Relaxed structures: CuSiO3

The amount of Ti in CuSiO3 was varied, by putting it in place of one Si atom in cells of 40 and 20 atoms. In each cell the atoms and the lattice relaxed.

CuSiO3 (Pmma), spin-polarized, not the ground state, relaxed in HSE06+D3 (VASP):
{"group": "Pmma", "cell": {"a": 8.861, "b": 2.831, "c": 4.668}, "sites": [["Cu", "2a", 0, 0, 0], ["O", "2e", 0.25, 0, 0.5802], ["O", "4j", 0.0986, 0.5, 0.2025], ["Si", "2f", 0.25, 0.5, 0.3944]]}

Ti substituting for Si in CuSiO3 (Pmma), 12.5% Ti, spin-polarized, not the ground state, relaxed in HSE06+D3 (VASP):
{"group": "Amm2", "cell": {"a": 8.746, "b": 11.455, "c": 9.423}, "sites": [["Cu", "8f", 0.2493, 0.1259, 0.3721], ["Cu", "8f", 0.2509, 0.1254, 0.8738], ["O", "4c", 0.1523, 0, 0.4705], ["O", "4c", 0.1597, 0, 0.9786], ["O", "4c", 0.3459, 0, 0.2697], ["O", "4c", 0.3465, 0, 0.771], ["O", "4d", 0, 0.1199, 0.6621], ["O", "4d", 0, 0.144, 0.1825], ["O", "4e", 0.5, 0.1249, 0.5851], ["O", "4e", 0.5, 0.1253, 0.0851], ["O", "8f", 0.153, 0.2498, 0.4773], ["O", "8f", 0.3471, 0.2497, 0.7717], ["Si", "2a", 0, 0, 0.5672], ["Si", "2b", 0.5, 0, 0.1751], ["Si", "2b", 0.5, 0, 0.6757], ["Si", "4d", 0, 0.2445, 0.5742], ["Si", "4e", 0.5, 0.2497, 0.6758], ["Ti", "2a", 0, 0, 0.0933]]}

Ti substituting for Si in CuSiO3 (Pmma), 12.5% Ti, spin-polarized, not the ground state, relaxed in rVV10 (our DFT code):
{"group": "Amm2", "cell": {"a": 8.547, "b": 11.637, "c": 9.552}, "sites": [["Cu", "8f", 0.2494, 0.1259, 0.3722], ["Cu", "8f", 0.2504, 0.1251, 0.8738], ["O", "4c", 0.1585, 0, 0.4777], ["O", "4c", 0.1651, 0, 0.9837], ["O", "4c", 0.3395, 0, 0.2625], ["O", "4c", 0.3404, 0, 0.7641], ["O", "4d", 0, 0.1199, 0.6676], ["O", "4d", 0, 0.1447, 0.1886], ["O", "4e", 0.5, 0.1249, 0.5794], ["O", "4e", 0.5, 0.1255, 0.0796], ["O", "8f", 0.159, 0.2499, 0.484], ["O", "8f", 0.3413, 0.2494, 0.7653], ["Si", "2a", 0, 0, 0.5735], ["Si", "2b", 0.5, 0, 0.1687], ["Si", "2b", 0.5, 0, 0.6693], ["Si", "4d", 0, 0.2445, 0.5806], ["Si", "4e", 0.5, 0.2496, 0.6697], ["Ti", "2a", 0, 0, 0.1005]]}

Ti substituting for Si in CuSiO3 (Pmma), 12.5% Ti, spin-polarized, not the ground state, relaxed in r2SCAN+D3(BJ) (our DFT code):
{"group": "Amm2", "cell": {"a": 8.426, "b": 11.45, "c": 9.38}, "sites": [["Cu", "8f", 0.2492, 0.126, 0.3721], ["Cu", "8f", 0.2503, 0.1252, 0.8736], ["O", "4c", 0.1581, 0, 0.4777], ["O", "4c", 0.1648, 0, 0.9837], ["O", "4c", 0.34, 0, 0.2627], ["O", "4c", 0.3409, 0, 0.7641], ["O", "4d", 0, 0.1199, 0.6707], ["O", "4d", 0, 0.1448, 0.1921], ["O", "4e", 0.5, 0.1249, 0.5764], ["O", "4e", 0.5, 0.1254, 0.0767], ["O", "8f", 0.1585, 0.25, 0.484], ["O", "8f", 0.3417, 0.2494, 0.7652], ["Si", "2a", 0, 0, 0.5751], ["Si", "2b", 0.5, 0, 0.1671], ["Si", "2b", 0.5, 0, 0.6676], ["Si", "4d", 0, 0.2446, 0.5822], ["Si", "4e", 0.5, 0.2496, 0.6679], ["Ti", "2a", 0, 0, 0.1019]]}

Ti substituting for Si in CuSiO3 (Pmma), 25% Ti, spin-polarized, not the ground state, relaxed in HSE06+D3 (VASP):
{"group": "Amm2", "cell": {"a": 8.671, "b": 5.789, "c": 9.468}, "sites": [["Cu", "8f", 0.2509, 0.2495, 0.2461], ["O", "4c", 0.1526, 0, 0.351], ["O", "4c", 0.1638, 0, 0.8507], ["O", "4c", 0.3448, 0, 0.1432], ["O", "4c", 0.3456, 0, 0.6431], ["O", "4d", 0, 0.2247, 0.5556], ["O", "4e", 0.5, 0.2497, 0.9595], ["Si", "2a", 0, 0, 0.4512], ["Si", "2b", 0.5, 0, 0.0481], ["Si", "2b", 0.5, 0, 0.5481], ["Ti", "2a", 0, 0, 0.9618]]}

Ti substituting for Si in CuSiO3 (Pmma), 25% Ti, spin-polarized, not the ground state, relaxed in rVV10 (our DFT code):
{"group": "Amm2", "cell": {"a": 8.449, "b": 5.885, "c": 9.62}, "sites": [["Cu", "8f", 0.2505, 0.2499, 0.2461], ["O", "4c", 0.1591, 0, 0.3576], ["O", "4c", 0.17, 0, 0.8556], ["O", "4c", 0.3381, 0, 0.1369], ["O", "4c", 0.3392, 0, 0.6367], ["O", "4d", 0, 0.2239, 0.5609], ["O", "4e", 0.5, 0.2497, 0.9548], ["Si", "2a", 0, 0, 0.4574], ["Si", "2b", 0.5, 0, 0.0424], ["Si", "2b", 0.5, 0, 0.5423], ["Ti", "2a", 0, 0, 0.9684]]}

Ti substituting for Si in CuSiO3 (Pmma), 25% Ti, spin-polarized, not the ground state, relaxed in r2SCAN+D3(BJ) (our DFT code):
{"group": "Amm2", "cell": {"a": 8.313, "b": 5.79, "c": 9.455}, "sites": [["Cu", "8f", 0.2503, 0.2498, 0.2459], ["O", "4c", 0.1587, 0, 0.3577], ["O", "4c", 0.17, 0, 0.856], ["O", "4c", 0.3383, 0, 0.1366], ["O", "4c", 0.3395, 0, 0.6366], ["O", "4d", 0, 0.2236, 0.5645], ["O", "4e", 0.5, 0.2498, 0.9518], ["Si", "2a", 0, 0, 0.4591], ["Si", "2b", 0.5, 0, 0.0404], ["Si", "2b", 0.5, 0, 0.5405], ["Ti", "2a", 0, 0, 0.97]]}
